Relaxed structures: RuCo2Cu

A uniaxial stress strained RuCo2Cu along [010]. Positive strain is tensile. Indices refer to the conventional cell of the ordered crystal (Imm2). On the hexagonal axes of the simpler crystal in which Cu and Ru aren't told apart, [010] is of the type <0001>. The atoms and the rest of the lattice relaxed, so that the only stress is the imposed one.

RuCo2Cu (Imm2), spin-polarized, relaxed in PBEsol (VASP):
{"group": "Imm2", "cell": {"a": 2.544, "b": 8.14, "c": 4.416}, "sites": [["Co", "4d", 0, 0.2489, 0.667], ["Cu", "2a", 0, 0, 0.3333], ["Ru", "2b", 0, 0.5, 0.3327]]}

RuCo2Cu (Imm2), -1.5% uniaxial strain along [010], spin-polarized, relaxed in PBEsol (VASP):
{"group": "Imm2", "cell": {"a": 2.556, "b": 8.018, "c": 4.426}, "sites": [["Co", "4d", 0, 0.2494, 0.6671], ["Cu", "2a", 0, 0, 0.3333], ["Ru", "2b", 0, 0.5, 0.3324]]}

RuCo2Cu (Imm2), -3% uniaxial strain along [010], spin-polarized, relaxed in PBEsol (VASP):
{"group": "Imm2", "cell": {"a": 2.571, "b": 7.896, "c": 4.439}, "sites": [["Co", "4d", 0, 0.2499, 0.6673], ["Cu", "2a", 0, 0, 0.3334], ["Ru", "2b", 0, 0.5, 0.332]]}

RuCo2Cu (Imm2), -4.5% uniaxial strain along [010], spin-polarized, relaxed in PBEsol (VASP):
{"group": "Imm2", "cell": {"a": 2.587, "b": 7.773, "c": 4.453}, "sites": [["Co", "4d", 0, 0.2503, 0.6677], ["Cu", "2a", 0, 0, 0.3333], ["Ru", "2b", 0, 0.5, 0.3313]]}

RuCo2Cu (Imm2), -4.5% uniaxial strain along [010], other dimensions held, spin-polarized, relaxed in PBEsol (VASP):
{"group": "Imm2", "cell": {"a": 2.544, "b": 7.773, "c": 4.416}, "sites": [["Co", "4d", 0, 0.2503, 0.667], ["Cu", "2a", 0, 0, 0.334], ["Ru", "2b", 0, 0.5, 0.3319]]}
